Relaxed structures: BePd

In BePd, every Be atom was replaced by Mg, Cu or In. Each began in the structure of BePd, and the atoms and the lattice relaxed within its symmetry.

BePd (Pm-3m), relaxed in PBEsol (our DFT code):
{"group": "Pm-3m", "cell": {"a": 2.798}, "sites": [["Be", "1a", 0, 0, 0], ["Pd", "1b", 0.5, 0.5, 0.5]]}

BePd (Pm-3m), relaxed in optB86b-vdW (VASP):
{"group": "Pm-3m", "cell": {"a": 2.818}, "sites": [["Be", "1a", 0, 0, 0], ["Pd", "1b", 0.5, 0.5, 0.5]]}

MgPd (Pm-3m), relaxed in optB86b-vdW (VASP):
{"group": "Pm-3m", "cell": {"a": 3.157}, "sites": [["Mg", "1a", 0, 0, 0], ["Pd", "1b", 0.5, 0.5, 0.5]]}

CuPd (Pm-3m), relaxed in optB86b-vdW (VASP):
{"group": "Pm-3m", "cell": {"a": 2.987}, "sites": [["Cu", "1a", 0, 0, 0], ["Pd", "1b", 0.5, 0.5, 0.5]]}

CuPd (Pm-3m), held on the lattice of BePd, relaxed in PBEsol (our DFT code):
{"group": "Pm-3m", "cell": {"a": 2.798}, "sites": [["Cu", "1a", 0, 0, 0], ["Pd", "1b", 0.5, 0.5, 0.5]]}

CuPd (Pm-3m), held on the lattice of BePd, relaxed in optB86b-vdW (VASP):
{"group": "Pm-3m", "cell": {"a": 2.818}, "sites": [["Cu", "1a", 0, 0, 0], ["Pd", "1b", 0.5, 0.5, 0.5]]}

CuPd (Pm-3m), held on the lattice of BePd, relaxed in r2SCAN (our DFT code):
{"group": "Pm-3m", "cell": {"a": 2.812}, "sites": [["Cu", "1a", 0, 0, 0], ["Pd", "1b", 0.5, 0.5, 0.5]]}
